Relaxed structures: SnBi

Films of SnBi with (100) faces were cut to different thicknesses. Each has the bulk's composition, and bare surfaces. The in-plane lattice was held at the bulk's, and all atoms relaxed.

SnBi (I-4m2), relaxed in PBE (Quantum ESPRESSO):
{"group": "I-4m2", "cell": {"a": 6.203, "c": 3.29}, "sites": [["Bi", "2d", 0, 0.5, 0.75], ["Sn", "2a", 0, 0, 0]]}

SnBi (I-4m2), relaxed in LDA (CP2K):
{"group": "I-4m2", "cell": {"a": 6.043, "c": 3.21}, "sites": [["Bi", "2d", 0, 0.5, 0.75], ["Sn", "2a", 0, 0, 0]]}

The (100) surface of SnBi (I-4m2), 9.3 Å film, relaxed in PBE (Quantum ESPRESSO):
6
Lattice="6.2034 0 0 0 3.2904 0 0 0 19.2013" pbc="T T F"
Sn 3.102 1.545 6.573
Bi 0 2.55 6.558
Bi 3.102 0.939 9.601
Sn 0 3.211 9.601
Sn 3.102 1.545 12.628
Bi 0 2.55 12.643

The (100) surface of SnBi (I-4m2), 9.3 Å film, relaxed in PBEsol (VASP):
6
Lattice="6.0963 0 0 0 3.2289 0 0 0 19.2013" pbc="T T F"
Sn 3.048 1.479 6.612
Bi 0 2.543 6.605
Bi 3.048 0.942 9.601
Sn 0 3.122 9.601
Sn 3.048 1.479 12.589
Bi 0 2.543 12.597

The (100) surface of SnBi (I-4m2), 9.3 Å film, relaxed in LDA (CP2K):
6
Lattice="6.0425 0 0 0 3.2101 0 0 0 19.2013" pbc="T T F"
Bi 0 2.4 6.517
Sn 3.021 1.988 6.839
Bi 3.021 0.364 9.601
Sn 0 2.899 9.601
Sn 3.021 1.988 12.363
Bi 0 2.4 12.685

The (100) surface of SnBi (I-4m2), 12.4 Å film, relaxed in PBE (Quantum ESPRESSO):
8
Lattice="6.2034 0 0 0 3.2904 0 0 0 22.302" pbc="T T F"
Bi 0 2.362 6.22
Sn 3.102 2.242 6.981
Sn 0 3.054 9.233
Bi 3.102 0.568 9.707
Bi 0 2.213 12.595
Sn 3.102 1.409 13.069
Sn 0 0.596 15.321
Bi 3.102 0.717 16.082

The (100) surface of SnBi (I-4m2), 12.4 Å film, relaxed in PBEsol (VASP):
8
Lattice="6.0963 0 0 0 3.2289 0 0 0 22.302" pbc="T T F"
Bi 0 2.152 6.392
Sn 3.048 2.162 7.102
Sn 0 3.202 9.272
Bi 3.048 0.556 9.833
Bi 0 2.171 12.469
Sn 3.048 1.587 13.03
Sn 0 0.548 15.2
Bi 3.048 0.538 15.91

The (100) surface of SnBi (I-4m2), 12.4 Å film, relaxed in LDA (CP2K):
8
Lattice="6.0425 0 0 0 3.2101 0 0 0 22.302" pbc="T T F"
Bi 0 2.299 6.393
Sn 3.021 2.147 7.092
Sn 0 3.048 9.311
Bi 3.021 0.531 9.778
Bi 0 2.136 12.524
Sn 3.021 1.443 12.991
Sn 0 0.542 15.21
Bi 3.021 0.694 15.909

The (100) surface of SnBi (I-4m2), 15.5 Å film, relaxed in PBE (Quantum ESPRESSO):
10
Lattice="6.2034 0 0 0 3.2904 0 0 0 25.4026" pbc="T T F"
Bi 0 2.473 6.235
Sn 3.102 2.177 6.913
Sn 0 2.907 9.356
Bi 3.102 0.491 9.657
Sn 3.102 1.909 12.701
Bi 0 2.56 12.701
Bi 3.102 0.491 15.746
Sn 0 2.907 16.047
Sn 3.102 2.177 18.489
Bi 0 2.473 19.168

The (100) surface of SnBi (I-4m2), 15.5 Å film, relaxed in PBEsol (VASP):
10
Lattice="6.0963 0 0 0 3.2289 0 0 0 25.4026" pbc="T T F"
Bi 0 2.446 6.346
Sn 3.048 2.122 7.013
Sn 0 2.827 9.423
Bi 3.048 0.476 9.735
Sn 3.048 1.901 12.701
Bi 0 2.537 12.701
Bi 3.048 0.476 15.667
Sn 0 2.827 15.979
Sn 3.048 2.122 18.39
Bi 0 2.446 19.057

The (100) surface of SnBi (I-4m2), 15.5 Å film, relaxed in LDA (CP2K):
10
Lattice="6.0425 0 0 0 3.2101 0 0 0 25.4026" pbc="T T F"
Bi 0 2.43 6.436
Sn 3.021 2.122 7.052
Sn 0 2.854 9.471
Bi 3.021 0.445 9.751
Sn 3.021 1.902 12.701
Bi 0 2.459 12.701
Bi 3.021 0.445 15.652
Sn 0 2.854 15.932
Sn 3.021 2.122 18.351
Bi 0 2.43 18.966

The (100) surface of SnBi (I-4m2), 18.6 Å film, relaxed in PBE (Quantum ESPRESSO):
12
Lattice="6.2034 0 0 0 3.2904 0 0 0 28.5033" pbc="T T F"
Bi 0 2.2 6.3
Sn 3.102 2.2 7.048
Sn 0 3.194 9.257
Bi 3.102 0.519 9.777
Bi 0 2.177 12.481
Sn 3.102 2.049 13.159
Sn 0 0.404 15.344
Bi 3.102 0.532 16.022
Bi 0 2.164 18.727
Sn 3.102 1.548 19.246
Sn 0 0.555 21.456
Bi 3.102 0.555 22.203

The (100) surface of SnBi (I-4m2), 18.6 Å film, relaxed in PBEsol (VASP) (doubtful):
12
Lattice="6.0963 0 0 0 3.2289 0 0 0 28.5033" pbc="T T F"
Bi 0 2.016 6.562
Sn 3.048 2.019 7.263
Sn 0 0.405 9.307
Bi 3.048 0.404 10.021
Bi 0 2.016 12.48
Sn 3.048 2.02 13.212
Sn 0 0.405 15.291
Bi 3.048 0.402 16.023
Bi 0 2.018 18.482
Sn 3.048 2.019 19.197
Sn 0 0.405 21.241
Bi 3.048 0.401 21.942

The (100) surface of SnBi (I-4m2), 18.6 Å film, relaxed in LDA (CP2K):
12
Lattice="6.0425 0 0 0 3.2101 0 0 0 28.5033" pbc="T T F"
Bi 0 2.251 6.51
Sn 3.021 2.137 7.208
Sn 0 3.091 9.427
Bi 3.021 0.483 9.893
Bi 0 2.15 12.558
Sn 3.021 1.926 13.113
Sn 0 0.321 15.391
Bi 3.021 0.545 15.945
Bi 0 2.088 18.611
Sn 3.021 1.486 19.076
Sn 0 0.532 21.295
Bi 3.021 0.646 21.993
